Computed properties of Ta3NbAs4P4 (Cm)

Ta3NbAs4P4 was built from NbAsP (Cm; itself made from NbAs2 by substitution) by replacing 75% of the Nb by Ta in an ordered pattern.

Structure relaxed by PBEsol in the program GPAW. Relaxed separately: the machine-learned potential PET-MAD-S 1.6.

Computing times, on virtual CPUs of a shared server
Method | k-points | One run
PBEsol (GPAW) | 9×9×2 | 2.4 min on 4 CPUs
PET-MAD-S 1.6 | n/a | under 1 s on 1 CPU
One run is the wall time to compute the 12-atom cell from scratch, at fixed geometry with those k-points, plus any analysis of its bands, orbitals and charges, which differs between methods.

The density of states is a broadened average over interpolated bands, and can be 20% or more from the value at the Fermi level itself. The formation energy's elemental references include orthorhombic P.

data_Ta3NbAs4P4
_symmetry_space_group_name_H-M 'Cm'
_symmetry_Int_Tables_number 8
_cell_length_a 9.108
_cell_length_b 3.313
_cell_length_c 13.346
_cell_angle_alpha 90
_cell_angle_beta 96.92
_cell_angle_gamma 90
loop_
_atom_site_label
_atom_site_fract_x
_atom_site_fract_y
_atom_site_fract_z
P1 0.3698 0 0.2377
P2 0.1315 0 0.2628
P3 0.6455 0 0.0571
P4 0.1473 0 0.5465
As1 0.8507 0 0.4408
As2 0.8782 0 0.7361
As3 0.6238 0 0.7645
As4 0.3494 0 0.9518
Nb1 0.9406 0 0.1056
Ta1 0.5611 0 0.3957
Ta2 0.4424 0 0.5936
Ta3 0.0597 0 0.9078

Method | Formation energy (eV/atom) | Volume per atom (Å³) | Bulk modulus (GPa) | Density of states within 0.4 eV of E_F (states/eV per atom)
PBEsol | −0.642 | 16.66 | n/a | 0.13
PET-MAD-S 1.6 | −0.631 | 17.04 | 132 | n/a

It has no band gap in PBEsol.

At 0 K, PET-MAD-S 1.6 finds no imaginary vibration in a supercell of 48 atoms. Its PBEsol energy of mixing from NbAsP and TaAsP in the Cm structure is +4 meV/atom.